Relaxed structures: HfZr4S3Se7

In HfZr4S3Se7, every Hf atom was replaced by Ti or Ge. Each began in the structure of HfZr4S3Se7, and the atoms and the lattice relaxed within its symmetry.

HfZr4S3Se7 (P3m1), relaxed in vdW-DF2 (VASP):
{"group": "P3m1", "cell": {"a": 3.868, "c": 31.629}, "sites": [["Hf", "1a", 0, 0, 0.6012], ["S", "1b", "1/3", "2/3", 0.4493], ["S", "1c", "2/3", "1/3", 0.7532], ["S", "1c", "2/3", "1/3", 0.9502], ["Se", "1b", "1/3", "2/3", 0.0457], ["Se", "1b", "1/3", "2/3", 0.2507], ["Se", "1b", "1/3", "2/3", 0.6513], ["Se", "1b", "1/3", "2/3", 0.8487], ["Se", "1c", "2/3", "1/3", 0.1488], ["Se", "1c", "2/3", "1/3", 0.3537], ["Se", "1c", "2/3", "1/3", 0.5511], ["Zr", "1a", 0, 0, 0.1997], ["Zr", "1a", 0, 0, 0.4057], ["Zr", "1a", 0, 0, 0.7968], ["Zr", "1a", 0, 0, 0.9937]]}

HfZr4S3Se7 (P3m1), relaxed in HSE06+D3(BJ) (our DFT code):
{"group": "P3m1", "cell": {"a": 3.688, "c": 29.296}, "sites": [["Hf", "1a", 0, 0, 0.6009], ["S", "1b", "1/3", "2/3", 0.4516], ["S", "1c", "2/3", "1/3", 0.7503], ["S", "1c", "2/3", "1/3", 0.9477], ["Se", "1b", "1/3", "2/3", 0.0501], ["Se", "1b", "1/3", "2/3", 0.254], ["Se", "1b", "1/3", "2/3", 0.6547], ["Se", "1b", "1/3", "2/3", 0.8527], ["Se", "1c", "2/3", "1/3", 0.1453], ["Se", "1c", "2/3", "1/3", 0.3491], ["Se", "1c", "2/3", "1/3", 0.5471], ["Zr", "1a", 0, 0, 0.1996], ["Zr", "1a", 0, 0, 0.4042], ["Zr", "1a", 0, 0, 0.7976], ["Zr", "1a", 0, 0, 0.995]]}

HfZr4S3Se7 (P3m1), relaxed in optB88-vdW (CP2K):
{"group": "P3m1", "cell": {"a": 3.761, "c": 30.647}, "sites": [["Hf", "1a", 0, 0, 0.6018], ["S", "1b", "1/3", "2/3", 0.4517], ["S", "1c", "2/3", "1/3", 0.751], ["S", "1c", "2/3", "1/3", 0.9476], ["Se", "1b", "1/3", "2/3", 0.0468], ["Se", "1b", "1/3", "2/3", 0.2523], ["Se", "1b", "1/3", "2/3", 0.6534], ["Se", "1b", "1/3", "2/3", 0.8501], ["Se", "1c", "2/3", "1/3", 0.1469], ["Se", "1c", "2/3", "1/3", 0.3526], ["Se", "1c", "2/3", "1/3", 0.5502], ["Zr", "1a", 0, 0, 0.1996], ["Zr", "1a", 0, 0, 0.4062], ["Zr", "1a", 0, 0, 0.7966], ["Zr", "1a", 0, 0, 0.9932]]}

TiZr4S3Se7 (P3m1), relaxed in rVV10 (our DFT code):
{"group": "P3m1", "cell": {"a": 3.742, "c": 30.281}, "sites": [["S", "1b", "1/3", "2/3", 0.4545], ["S", "1c", "2/3", "1/3", 0.7477], ["S", "1c", "2/3", "1/3", 0.9467], ["Se", "1b", "1/3", "2/3", 0.0482], ["Se", "1b", "1/3", "2/3", 0.2546], ["Se", "1b", "1/3", "2/3", 0.6501], ["Se", "1b", "1/3", "2/3", 0.8491], ["Se", "1c", "2/3", "1/3", 0.1467], ["Se", "1c", "2/3", "1/3", 0.353], ["Se", "1c", "2/3", "1/3", 0.5521], ["Ti", "1a", 0, 0, 0.6011], ["Zr", "1a", 0, 0, 0.2006], ["Zr", "1a", 0, 0, 0.4079], ["Zr", "1a", 0, 0, 0.7943], ["Zr", "1a", 0, 0, 0.9933]]}

TiZr4S3Se7 (P3m1), relaxed in vdW-DF2 (VASP):
{"group": "P3m1", "cell": {"a": 3.833, "c": 31.52}, "sites": [["S", "1b", "1/3", "2/3", 0.4525], ["S", "1c", "2/3", "1/3", 0.75], ["S", "1c", "2/3", "1/3", 0.9487], ["Se", "1b", "1/3", "2/3", 0.0456], ["Se", "1b", "1/3", "2/3", 0.2522], ["Se", "1b", "1/3", "2/3", 0.6482], ["Se", "1b", "1/3", "2/3", 0.8468], ["Se", "1c", "2/3", "1/3", 0.149], ["Se", "1c", "2/3", "1/3", 0.3556], ["Se", "1c", "2/3", "1/3", 0.5541], ["Ti", "1a", 0, 0, 0.6012], ["Zr", "1a", 0, 0, 0.2006], ["Zr", "1a", 0, 0, 0.4082], ["Zr", "1a", 0, 0, 0.7942], ["Zr", "1a", 0, 0, 0.9929]]}

TiZr4S3Se7 (P3m1), relaxed in r2SCAN+rVV10 (our DFT code):
{"group": "P3m1", "cell": {"a": 3.711, "c": 30.315}, "sites": [["S", "1b", "1/3", "2/3", 0.4538], ["S", "1c", "2/3", "1/3", 0.7482], ["S", "1c", "2/3", "1/3", 0.9476], ["Se", "1b", "1/3", "2/3", 0.0475], ["Se", "1b", "1/3", "2/3", 0.2536], ["Se", "1b", "1/3", "2/3", 0.6489], ["Se", "1b", "1/3", "2/3", 0.8481], ["Se", "1c", "2/3", "1/3", 0.1479], ["Se", "1c", "2/3", "1/3", 0.3539], ["Se", "1c", "2/3", "1/3", 0.5531], ["Ti", "1a", 0, 0, 0.601], ["Zr", "1a", 0, 0, 0.2007], ["Zr", "1a", 0, 0, 0.4076], ["Zr", "1a", 0, 0, 0.7944], ["Zr", "1a", 0, 0, 0.9938]]}

TiZr4S3Se7 (P3m1), relaxed in HSE06+D3(BJ) (our DFT code):
{"group": "P3m1", "cell": {"a": 3.648, "c": 29.112}, "sites": [["S", "1b", "1/3", "2/3", 0.4558], ["S", "1c", "2/3", "1/3", 0.746], ["S", "1c", "2/3", "1/3", 0.9456], ["Se", "1b", "1/3", "2/3", 0.05], ["Se", "1b", "1/3", "2/3", 0.256], ["Se", "1b", "1/3", "2/3", 0.6508], ["Se", "1b", "1/3", "2/3", 0.8504], ["Se", "1c", "2/3", "1/3", 0.1454], ["Se", "1c", "2/3", "1/3", 0.3514], ["Se", "1c", "2/3", "1/3", 0.551], ["Ti", "1a", 0, 0, 0.6009], ["Zr", "1a", 0, 0, 0.2007], ["Zr", "1a", 0, 0, 0.4074], ["Zr", "1a", 0, 0, 0.7944], ["Zr", "1a", 0, 0, 0.994]]}

TiZr4S3Se7 (P3m1), relaxed in optB88-vdW (CP2K):
{"group": "P3m1", "cell": {"a": 3.724, "c": 30.537}, "sites": [["S", "1b", "1/3", "2/3", 0.4551], ["S", "1c", "2/3", "1/3", 0.7476], ["S", "1c", "2/3", "1/3", 0.9462], ["Se", "1b", "1/3", "2/3", 0.0468], ["Se", "1b", "1/3", "2/3", 0.2541], ["Se", "1b", "1/3", "2/3", 0.65], ["Se", "1b", "1/3", "2/3", 0.8483], ["Se", "1c", "2/3", "1/3", 0.1472], ["Se", "1c", "2/3", "1/3", 0.3545], ["Se", "1c", "2/3", "1/3", 0.5529], ["Ti", "1a", 0, 0, 0.6015], ["Zr", "1a", 0, 0, 0.2006], ["Zr", "1a", 0, 0, 0.4088], ["Zr", "1a", 0, 0, 0.794], ["Zr", "1a", 0, 0, 0.9925]]}

GeZr4S3Se7 (P3m1), relaxed in rVV10 (our DFT code):
{"group": "P3m1", "cell": {"a": 3.756, "c": 30.358}, "sites": [["Ge", "1a", 0, 0, 0.6011], ["S", "1b", "1/3", "2/3", 0.4527], ["S", "1c", "2/3", "1/3", 0.7494], ["S", "1c", "2/3", "1/3", 0.9476], ["Se", "1b", "1/3", "2/3", 0.0483], ["Se", "1b", "1/3", "2/3", 0.2538], ["Se", "1b", "1/3", "2/3", 0.6511], ["Se", "1b", "1/3", "2/3", 0.8502], ["Se", "1c", "2/3", "1/3", 0.1466], ["Se", "1c", "2/3", "1/3", 0.3519], ["Se", "1c", "2/3", "1/3", 0.551], ["Zr", "1a", 0, 0, 0.2002], ["Zr", "1a", 0, 0, 0.4066], ["Zr", "1a", 0, 0, 0.7957], ["Zr", "1a", 0, 0, 0.9937]]}

GeZr4S3Se7 (P3m1), relaxed in vdW-DF2 (VASP):
{"group": "P3m1", "cell": {"a": 3.85, "c": 31.696}, "sites": [["Ge", "1a", 0, 0, 0.601], ["S", "1b", "1/3", "2/3", 0.4496], ["S", "1c", "2/3", "1/3", 0.7529], ["S", "1c", "2/3", "1/3", 0.9501], ["Se", "1b", "1/3", "2/3", 0.0459], ["Se", "1b", "1/3", "2/3", 0.251], ["Se", "1b", "1/3", "2/3", 0.6503], ["Se", "1b", "1/3", "2/3", 0.8487], ["Se", "1c", "2/3", "1/3", 0.1488], ["Se", "1c", "2/3", "1/3", 0.3537], ["Se", "1c", "2/3", "1/3", 0.5518], ["Zr", "1a", 0, 0, 0.1999], ["Zr", "1a", 0, 0, 0.4059], ["Zr", "1a", 0, 0, 0.7966], ["Zr", "1a", 0, 0, 0.9937]]}

GeZr4S3Se7 (P3m1), relaxed in r2SCAN+rVV10 (our DFT code):
{"group": "P3m1", "cell": {"a": 3.715, "c": 30.412}, "sites": [["Ge", "1a", 0, 0, 0.601], ["S", "1b", "1/3", "2/3", 0.4525], ["S", "1c", "2/3", "1/3", 0.7496], ["S", "1c", "2/3", "1/3", 0.9482], ["Se", "1b", "1/3", "2/3", 0.0476], ["Se", "1b", "1/3", "2/3", 0.253], ["Se", "1b", "1/3", "2/3", 0.6491], ["Se", "1b", "1/3", "2/3", 0.849], ["Se", "1c", "2/3", "1/3", 0.1477], ["Se", "1c", "2/3", "1/3", 0.353], ["Se", "1c", "2/3", "1/3", 0.553], ["Zr", "1a", 0, 0, 0.2003], ["Zr", "1a", 0, 0, 0.4065], ["Zr", "1a", 0, 0, 0.7955], ["Zr", "1a", 0, 0, 0.9941]]}

GeZr4S3Se7 (P3m1), relaxed in HSE06+D3(BJ) (our DFT code):
{"group": "P3m1", "cell": {"a": 3.656, "c": 29.207}, "sites": [["Ge", "1a", 0, 0, 0.6009], ["S", "1b", "1/3", "2/3", 0.4544], ["S", "1c", "2/3", "1/3", 0.7474], ["S", "1c", "2/3", "1/3", 0.9463], ["Se", "1b", "1/3", "2/3", 0.0501], ["Se", "1b", "1/3", "2/3", 0.2553], ["Se", "1b", "1/3", "2/3", 0.6504], ["Se", "1b", "1/3", "2/3", 0.8513], ["Se", "1c", "2/3", "1/3", 0.1453], ["Se", "1c", "2/3", "1/3", 0.3505], ["Se", "1c", "2/3", "1/3", 0.5514], ["Zr", "1a", 0, 0, 0.2003], ["Zr", "1a", 0, 0, 0.4062], ["Zr", "1a", 0, 0, 0.7956], ["Zr", "1a", 0, 0, 0.9944]]}

GeZr4S3Se7 (P3m1), relaxed in optB88-vdW (CP2K):
{"group": "P3m1", "cell": {"a": 3.741, "c": 30.604}, "sites": [["Ge", "1a", 0, 0, 0.6013], ["S", "1b", "1/3", "2/3", 0.4532], ["S", "1c", "2/3", "1/3", 0.7495], ["S", "1c", "2/3", "1/3", 0.9472], ["Se", "1b", "1/3", "2/3", 0.047], ["Se", "1b", "1/3", "2/3", 0.2533], ["Se", "1b", "1/3", "2/3", 0.6511], ["Se", "1b", "1/3", "2/3", 0.8494], ["Se", "1c", "2/3", "1/3", 0.1472], ["Se", "1c", "2/3", "1/3", 0.3533], ["Se", "1c", "2/3", "1/3", 0.5516], ["Zr", "1a", 0, 0, 0.2003], ["Zr", "1a", 0, 0, 0.4073], ["Zr", "1a", 0, 0, 0.7954], ["Zr", "1a", 0, 0, 0.993]]}

GeZr4S3Se7 (P3m1), held on the lattice of HfZr4S3Se7, relaxed in r2SCAN+D3(BJ) (our DFT code):
{"group": "P3m1", "cell": {"a": 3.746, "c": 30.398}, "sites": [["Ge", "1a", 0, 0, 0.601], ["S", "1b", "1/3", "2/3", 0.4519], ["S", "1c", "2/3", "1/3", 0.7501], ["S", "1c", "2/3", "1/3", 0.9487], ["Se", "1b", "1/3", "2/3", 0.0471], ["Se", "1b", "1/3", "2/3", 0.2525], ["Se", "1b", "1/3", "2/3", 0.6488], ["Se", "1b", "1/3", "2/3", 0.8485], ["Se", "1c", "2/3", "1/3", 0.1481], ["Se", "1c", "2/3", "1/3", 0.3535], ["Se", "1c", "2/3", "1/3", 0.5532], ["Zr", "1a", 0, 0, 0.2003], ["Zr", "1a", 0, 0, 0.4065], ["Zr", "1a", 0, 0, 0.7955], ["Zr", "1a", 0, 0, 0.9941]]}

GeZr4S3Se7 (P3m1), held on the lattice of HfZr4S3Se7, relaxed in rVV10 (our DFT code):
{"group": "P3m1", "cell": {"a": 3.783, "c": 30.378}, "sites": [["Ge", "1a", 0, 0, 0.6011], ["S", "1b", "1/3", "2/3", 0.4522], ["S", "1c", "2/3", "1/3", 0.7499], ["S", "1c", "2/3", "1/3", 0.9481], ["Se", "1b", "1/3", "2/3", 0.048], ["Se", "1b", "1/3", "2/3", 0.2534], ["Se", "1b", "1/3", "2/3", 0.6509], ["Se", "1b", "1/3", "2/3", 0.8499], ["Se", "1c", "2/3", "1/3", 0.1469], ["Se", "1c", "2/3", "1/3", 0.3522], ["Se", "1c", "2/3", "1/3", 0.5512], ["Zr", "1a", 0, 0, 0.2002], ["Zr", "1a", 0, 0, 0.4065], ["Zr", "1a", 0, 0, 0.7957], ["Zr", "1a", 0, 0, 0.9937]]}

GeZr4S3Se7 (P3m1), held on the lattice of HfZr4S3Se7, relaxed in vdW-DF2 (VASP):
{"group": "P3m1", "cell": {"a": 3.87, "c": 31.616}, "sites": [["Ge", "1a", 0, 0, 0.6009], ["S", "1b", "1/3", "2/3", 0.4495], ["S", "1c", "2/3", "1/3", 0.7529], ["S", "1c", "2/3", "1/3", 0.9503], ["Se", "1b", "1/3", "2/3", 0.0458], ["Se", "1b", "1/3", "2/3", 0.251], ["Se", "1b", "1/3", "2/3", 0.6501], ["Se", "1b", "1/3", "2/3", 0.8485], ["Se", "1c", "2/3", "1/3", 0.149], ["Se", "1c", "2/3", "1/3", 0.354], ["Se", "1c", "2/3", "1/3", 0.5517], ["Zr", "1a", 0, 0, 0.2], ["Zr", "1a", 0, 0, 0.4061], ["Zr", "1a", 0, 0, 0.7964], ["Zr", "1a", 0, 0, 0.9937]]}

GeZr4S3Se7 (P3m1), held on the lattice of HfZr4S3Se7, relaxed in r2SCAN+rVV10 (our DFT code):
{"group": "P3m1", "cell": {"a": 3.749, "c": 30.451}, "sites": [["Ge", "1a", 0, 0, 0.601], ["S", "1b", "1/3", "2/3", 0.4519], ["S", "1c", "2/3", "1/3", 0.7501], ["S", "1c", "2/3", "1/3", 0.9488], ["Se", "1b", "1/3", "2/3", 0.0471], ["Se", "1b", "1/3", "2/3", 0.2525], ["Se", "1b", "1/3", "2/3", 0.6488], ["Se", "1b", "1/3", "2/3", 0.8485], ["Se", "1c", "2/3", "1/3", 0.1482], ["Se", "1c", "2/3", "1/3", 0.3535], ["Se", "1c", "2/3", "1/3", 0.5532], ["Zr", "1a", 0, 0, 0.2003], ["Zr", "1a", 0, 0, 0.4065], ["Zr", "1a", 0, 0, 0.7955], ["Zr", "1a", 0, 0, 0.9941]]}

GeZr4S3Se7 (P3m1), held on the lattice of HfZr4S3Se7, relaxed in HSE06+D3(BJ) (our DFT code):
{"group": "P3m1", "cell": {"a": 3.69, "c": 29.283}, "sites": [["Ge", "1a", 0, 0, 0.6008], ["S", "1b", "1/3", "2/3", 0.4537], ["S", "1c", "2/3", "1/3", 0.7482], ["S", "1c", "2/3", "1/3", 0.947], ["Se", "1b", "1/3", "2/3", 0.0496], ["Se", "1b", "1/3", "2/3", 0.2546], ["Se", "1b", "1/3", "2/3", 0.6499], ["Se", "1b", "1/3", "2/3", 0.8509], ["Se", "1c", "2/3", "1/3", 0.1459], ["Se", "1c", "2/3", "1/3", 0.351], ["Se", "1c", "2/3", "1/3", 0.5518], ["Zr", "1a", 0, 0, 0.2003], ["Zr", "1a", 0, 0, 0.4061], ["Zr", "1a", 0, 0, 0.7958], ["Zr", "1a", 0, 0, 0.9944]]}

GeZr4S3Se7 (P3m1), held on the lattice of HfZr4S3Se7, relaxed in optB88-vdW (CP2K):
{"group": "P3m1", "cell": {"a": 3.763, "c": 30.634}, "sites": [["Ge", "1a", 0, 0, 0.6013], ["S", "1b", "1/3", "2/3", 0.4529], ["S", "1c", "2/3", "1/3", 0.7498], ["S", "1c", "2/3", "1/3", 0.9475], ["Se", "1b", "1/3", "2/3", 0.0467], ["Se", "1b", "1/3", "2/3", 0.253], ["Se", "1b", "1/3", "2/3", 0.6509], ["Se", "1b", "1/3", "2/3", 0.8491], ["Se", "1c", "2/3", "1/3", 0.1475], ["Se", "1c", "2/3", "1/3", 0.3536], ["Se", "1c", "2/3", "1/3", 0.5517], ["Zr", "1a", 0, 0, 0.2003], ["Zr", "1a", 0, 0, 0.4074], ["Zr", "1a", 0, 0, 0.7954], ["Zr", "1a", 0, 0, 0.993]]}
